Relaxed structures: V2Te3

Biaxial strain was applied to V2Te3 in the (0001) plane. Positive strain is tensile. The atoms and the rest of the lattice relaxed, so that the only stress is the imposed one.

V2Te3 (R-3), -2% biaxial strain in the (0001) plane, spin-polarized, relaxed in PBE (Quantum ESPRESSO):
{"group": "R-3", "cell": {"a": 6.718, "c": 18.85}, "sites": [["Te", "18f", 0.0012, 0.6614, 0.9182], ["V", "3a", 0, 0, 0], ["V", "3b", 0, 0, 0.5], ["V", "6c", 0, 0, 0.165]]}

V2Te3 (R-3), -1% biaxial strain in the (0001) plane, spin-polarized, relaxed in PBE (Quantum ESPRESSO):
{"group": "R-3", "cell": {"a": 6.786, "c": 18.661}, "sites": [["Te", "18f", 0.0008, 0.6624, 0.918], ["V", "3a", 0, 0, 0], ["V", "3b", 0, 0, 0.5], ["V", "6c", 0, 0, 0.1659]]}

V2Te3 (R-3), +1% biaxial strain in the (0001) plane, spin-polarized, relaxed in PBE (Quantum ESPRESSO):
{"group": "R-3", "cell": {"a": 6.923, "c": 18.299}, "sites": [["Te", "18f", 0, 0.3356, 0.9175], ["V", "3a", 0, 0, 0], ["V", "3b", 0, 0, 0.5], ["V", "6c", 0, 0, 0.1675]]}

V2Te3 (R-3), +2% biaxial strain in the (0001) plane, spin-polarized, relaxed in PBE (Quantum ESPRESSO):
{"group": "R-3", "cell": {"a": 6.992, "c": 18.126}, "sites": [["Te", "18f", 0.0004, 0.6659, 0.0828], ["V", "3a", 0, 0, 0], ["V", "3b", 0, 0, 0.5], ["V", "6c", 0, 0, 0.1683]]}

V2Te3 (R-3), +2% biaxial strain in the (0001) plane, other dimensions held, spin-polarized, relaxed in PBE (Quantum ESPRESSO):
{"group": "R-3", "cell": {"a": 6.992, "c": 18.478}, "sites": [["Te", "18f", 0.0005, 0.6661, 0.7504], ["V", "3a", 0, 0, 0], ["V", "3b", 0, 0, 0.5], ["V", "6c", 0, 0, 0.1678]]}
